Crystal record: K4SeTe (P4/mmm)

This crystal was modelled from Na4SeTe (P4/mmm) by replacing Na by K.

We optimised the atoms and lattice with plane-wave PBE in VASP, keeping the symmetry. We then ran G0W0@PBE (VASP) and SCAN (GPAW) on the result. For comparison we relaxed it with the machine-learned potential PET-OMat-S+D3(BJ).

Computing times, on virtual CPUs of a shared server
Method | k-points | One run
PBE (VASP) | 5×5×3 | not given
SCAN (GPAW) | 5×5×3 | 73 s on 4 CPUs
HSE06@PBE (GPAW) | 3×3×2 | 48 s on 2 CPUs
G0W0@PBE (VASP) | 2×2×2 | not given
PET-OMat-S+D3(BJ) | n/a | under 1 s on 1 CPU
One run is the wall time to compute the 6-atom cell from scratch, at fixed geometry with those k-points, plus any analysis of its bands, orbitals and charges, which differs between methods.

The G0W0@PBE gap is rough, as its k-mesh is coarse. Spin-orbit coupling is left out of the properties listed below, though the crystal holds Te.

Tetragonal, P4/mmm (No. 123), with a = 5.644 Å, c = 8.024 Å
K 4i (0, 1/2, 0.239)
Se 1a (0, 0, 0)
Te 1d (1/2, 1/2, 1/2)

At 0 K, PBE finds no imaginary vibration at the zone centre.

Property | Method and value
Band gap (eV) | PBE gives 2.02, G0W0@PBE gives 3.44, SCAN gives 2.35
Formation energy (eV/atom) | PBE gives −1.060, PET-OMat-S+D3(BJ) gives −1.072
Volume per atom (Å³) | PBE gives 42.60, PET-OMat-S+D3(BJ) gives 40.30
Mean static permittivity | PBE gives 6.4
Bulk modulus (GPa) | PBE gives 14, PET-OMat-S+D3(BJ) gives 16
Harmonic-mean electron mass (m_e) | PBE gives 0.315, SCAN gives 0.331
Mean electronic permittivity | PBE gives 3.41
Shear modulus (GPa) | PBE gives 8, PET-OMat-S+D3(BJ) gives 7
Debye temperature from elasticity (K) | PBE gives 170, PET-OMat-S+D3(BJ) gives 165
Highest TO phonon at Γ (cm⁻¹) | PBE gives 143, PET-OMat-S+D3(BJ) gives 150

In PBE the gap is nearly direct; the valence edge is mainly Te p. G0W0@LDA in the program ABINIT has no result, as it failed a test of convergence.